Relaxed structures: PdZn5

Films of PdZn5 with (110) faces were cut to different thicknesses. Each has the bulk's composition, and bare surfaces. Indices refer to the conventional cell of the ordered crystal (Amm2). On the hexagonal axes of the simpler crystal in which Zn and Pd aren't told apart, (110) is of the type {11-22}. The in-plane lattice was held at the bulk's, and all atoms relaxed.

PdZn5 (Amm2), relaxed in PBEsol:
{"group": "Amm2", "cell": {"a": 4.256, "b": 2.771, "c": 14.118}, "sites": [["Pd", "2a", 0, 0, 0.9896], ["Zn", "2a", 0, 0, 0.3269], ["Zn", "2a", 0, 0, 0.6538], ["Zn", "2b", 0.5, 0, 0.2132], ["Zn", "2b", 0.5, 0, 0.5443], ["Zn", "2b", 0.5, 0, 0.8798]]}

The (110) surface of PdZn5 (Amm2), 3.5 Å film, relaxed in PBEsol:
18
Lattice="14.1175 0 0 0 5.0789 0 0 0 15.3221" pbc="T T F"
Zn 2.555 2.802 5.845
Zn 2.623 0.215 5.875
Zn 6.126 2.815 6.171
Pd 6.115 0.282 6.666
Zn 10.42 2.78 7.613
Zn 12.984 2.756 7.619
Zn 10.42 0.244 7.709
Zn 12.984 0.267 7.703
Pd 1.143 1.512 7.661
Zn 4.043 1.512 7.661
Zn 8.176 1.512 7.661
Zn 1.061 4.051 7.661
Zn 4.148 4.051 7.661
Zn 8.165 4.051 7.661
Pd 6.115 2.742 8.656
Zn 6.126 0.209 9.152
Zn 2.623 2.809 9.447
Zn 2.555 0.221 9.477

The (110) surface of PdZn5 (Amm2), 3.5 Å film, relaxed in r2SCAN:
18
Lattice="14.1928 0 0 0 5.1007 0 0 0 15.3221" pbc="T T F"
Zn 2.624 0.217 5.893
Zn 2.554 2.813 5.865
Zn 6.206 2.82 6.186
Pd 6.16 0.277 6.648
Zn 10.468 2.791 7.617
Zn 13.035 2.768 7.615
Zn 10.468 0.246 7.705
Zn 13.035 0.269 7.707
Pd 1.111 1.518 7.661
Zn 4.086 1.518 7.661
Zn 8.223 1.518 7.661
Zn 1.038 4.069 7.661
Zn 4.19 4.069 7.661
Zn 8.218 4.069 7.661
Pd 6.16 2.76 8.674
Zn 6.206 0.217 9.136
Zn 2.624 2.819 9.429
Zn 2.554 0.224 9.457

The (110) surface of PdZn5 (Amm2), 4.6 Å film, relaxed in PBEsol:
24
Lattice="14.1175 0 0 0 5.0789 0 0 0 16.4832" pbc="T T F"
Zn 2.099 0.531 6.503
Zn 2.126 3.068 6.518
Zn 4.46 1.779 6.694
Zn 4.401 4.321 6.664
Zn 13.936 4.318 6.797
Pd 13.995 1.749 7.001
Zn 6.739 3.017 7.064
Zn 11.607 0.572 7.156
Zn 9.152 4.353 7.194
Pd 6.655 0.424 7.276
Zn 11.598 3.091 7.314
Zn 9.018 1.795 7.517
Zn 1.959 1.984 8.966
Zn 4.539 0.688 9.169
Pd 13.713 3.355 9.207
Zn 4.549 3.208 9.327
Zn 2.093 4.506 9.289
Zn 13.798 0.762 9.419
Pd 6.936 2.031 9.482
Zn 6.877 4.54 9.686
Zn 11.519 2.001 9.789
Zn 11.459 4.538 9.82
Zn 9.185 0.712 9.966
Zn 9.157 3.249 9.981

The (110) surface of PdZn5 (Amm2), 4.6 Å film, relaxed in r2SCAN:
24
Lattice="14.1928 0 0 0 5.1007 0 0 0 16.4832" pbc="T T F"
Zn 2.109 0.515 6.485
Zn 2.138 3.064 6.513
Zn 4.428 4.325 6.64
Zn 4.479 1.772 6.719
Zn 14.005 4.317 6.78
Pd 14.071 1.733 7.007
Zn 6.784 3.015 7.031
Zn 11.656 0.568 7.096
Zn 9.208 4.366 7.101
Pd 6.693 0.405 7.275
Zn 11.647 3.101 7.282
Zn 9.078 1.796 7.493
Zn 1.981 2 8.99
Zn 4.551 0.695 9.201
Pd 13.789 3.391 9.208
Zn 4.559 3.228 9.388
Zn 2.111 4.531 9.383
Zn 13.88 0.781 9.453
Pd 6.974 2.063 9.476
Zn 6.908 4.58 9.703
Zn 11.576 2.024 9.764
Zn 11.525 4.572 9.843
Zn 9.235 0.731 9.971
Zn 9.206 3.281 9.998

The (110) surface of PdZn5 (Amm2), 5.8 Å film, relaxed in PBEsol:
30
Lattice="14.1175 0 0 0 5.0789 0 0 0 17.6442" pbc="T T F"
Pd 6.98 0.617 6.639
Zn 6.48 3.201 6.571
Zn 1.786 3.312 6.594
Zn 2.48 0.754 6.66
Zn 11.949 0.811 6.77
Zn 11.132 3.272 6.807
Zn 9.343 1.487 7.336
Zn 8.757 4.041 7.449
Zn 4.159 4.126 7.449
Pd 0.226 1.545 7.538
Zn 13.556 4.073 7.472
Zn 4.802 1.577 7.612
Zn 2.565 2.268 8.822
Pd 7.341 2.268 8.822
Zn 12.259 2.268 8.822
Zn 1.54 4.807 8.822
Zn 6.337 4.807 8.822
Zn 10.824 4.807 8.822
Zn 4.802 2.958 10.032
Pd 0.226 2.99 10.107
Zn 4.159 0.409 10.196
Zn 8.757 0.494 10.195
Zn 13.556 0.463 10.173
Zn 9.343 3.049 10.309
Zn 11.132 1.263 10.837
Zn 11.949 3.724 10.874
Zn 2.48 3.781 10.984
Pd 6.98 3.919 11.005
Zn 1.786 1.223 11.05
Zn 6.48 1.335 11.073

The (110) surface of PdZn5 (Amm2), 7.0 Å film, relaxed in PBEsol:
36
Lattice="14.1175 0 0 0 5.0789 0 0 0 18.8053" pbc="T T F"
Zn 11.431 0.771 6.922
Zn 11.433 3.293 6.87
Zn 13.775 4.602 6.91
Zn 4.37 1.982 7.036
Zn 9.051 1.992 6.999
Zn 6.63 3.253 6.978
Zn 4.355 4.548 7.041
Zn 9.109 4.571 6.969
Zn 1.987 0.784 7.146
Zn 1.978 3.27 7.06
Pd 13.744 2.055 7.237
Pd 6.761 0.708 7.405
Pd 8.18 3.322 9.125
Zn 12.846 0.771 9.319
Zn 12.852 3.3 9.33
Zn 1.166 4.508 9.305
Zn 10.535 4.576 9.34
Zn 10.533 2.058 9.4
Zn 3.474 3.234 9.405
Zn 3.476 0.716 9.465
Zn 8.225 0.783 9.5
Zn 5.793 1.991 9.475
Zn 5.787 4.52 9.487
Pd 1.122 1.969 9.681
Pd 13.82 4.584 11.4
Pd 6.685 3.236 11.568
Zn 9.037 2.022 11.745
Zn 9.045 4.507 11.659
Zn 2.05 0.721 11.836
Zn 11.414 0.744 11.764
Zn 13.688 2.038 11.827
Zn 1.993 3.3 11.807
Zn 11.429 3.31 11.769
Zn 6.716 0.689 11.896
Zn 4.374 1.999 11.935
Zn 4.372 4.52 11.883

The (110) surface of PdZn5 (Amm2), 7.0 Å film, relaxed in r2SCAN:
36
Lattice="14.1928 0 0 0 5.1007 0 0 0 18.8053" pbc="T T F"
Zn 11.493 0.786 6.903
Zn 11.495 3.32 6.853
Zn 13.851 4.642 6.904
Zn 4.389 1.999 7.013
Zn 9.108 2.006 6.982
Zn 1.991 3.294 7.026
Zn 6.659 3.273 6.963
Zn 4.381 4.576 7.018
Zn 9.165 4.599 6.955
Zn 2 0.798 7.123
Pd 13.818 2.082 7.23
Pd 6.806 0.717 7.402
Pd 8.222 3.339 9.105
Zn 12.911 0.779 9.315
Zn 12.912 3.319 9.331
Zn 1.168 4.524 9.296
Zn 3.488 0.715 9.45
Zn 10.587 2.07 9.409
Zn 3.491 3.245 9.396
Zn 10.584 4.6 9.355
Zn 8.265 0.79 9.509
Zn 5.816 1.995 9.474
Zn 5.814 4.536 9.49
Pd 1.125 1.975 9.701
Pd 13.902 4.597 11.403
Pd 6.721 3.232 11.576
Zn 9.096 4.516 11.682
Zn 11.477 0.738 11.787
Zn 9.087 2.02 11.779
Zn 13.755 2.041 11.842
Zn 2.011 3.308 11.823
Zn 11.486 3.315 11.792
Zn 2.069 0.715 11.85
Zn 6.755 0.672 11.901
Zn 4.397 4.528 11.902
Zn 4.398 1.994 11.953
